SrMgB8 (Pmn21)

SrMgB8 was derived from CaMgB8 (Pmn21; itself made from MgB4 by substitution) by replacing Ca by Sr.

The geometry is from PBE (VASP, 520 eV cutoff) under symmetry constraints. Values from the machine-learned potential MACE-MPA-0 follow a separate relaxation.

Computing times, on virtual CPUs of a shared server
Method | k-points | One run
PBE (VASP) | 7×6×4 | 5.7 min on 1 CPU
r2SCAN (VASP) | 7×6×4 | 2.6 min on 12 CPUs
MACE-MPA-0 | n/a | under 1 s on 1 CPU
One run is the wall time to compute the 20-atom cell from scratch, at fixed geometry with those k-points, plus any analysis of its bands, orbitals and charges, which differs between methods.

The density of states is a broadened average over interpolated bands, and can be 20% or more from the value at the Fermi level itself.

Orthorhombic, Pmn21 (No. 31), with a = 4.425 Å, b = 5.573 Å, c = 8.059 Å
B 2a (0, 0.007, 0.825), 2a (0, 0.515, 0.671), 2a (0, 0.841, 0.635), 2a (0, 0.333, 0.864), 4b (0.193, 0.351, 0.074), 4b (0.308, 0.124, 0.932)
Mg 2a (0, 0.331, 0.363)
Sr 2a (0, 0.810, 0.132)

Property | PBE | MACE-MPA-0
Formation energy (eV/atom) | −0.122 | −0.047
Volume per atom (Å³) | 9.94 | 9.96
Bulk modulus (GPa) | n/a | 148
Density of states within 0.4 eV of E_F (states/eV per atom) | 0.03 | n/a

It has no band gap in PBE.

At 0 K, MACE-MPA-0 finds no imaginary vibration in a supercell of 80 atoms.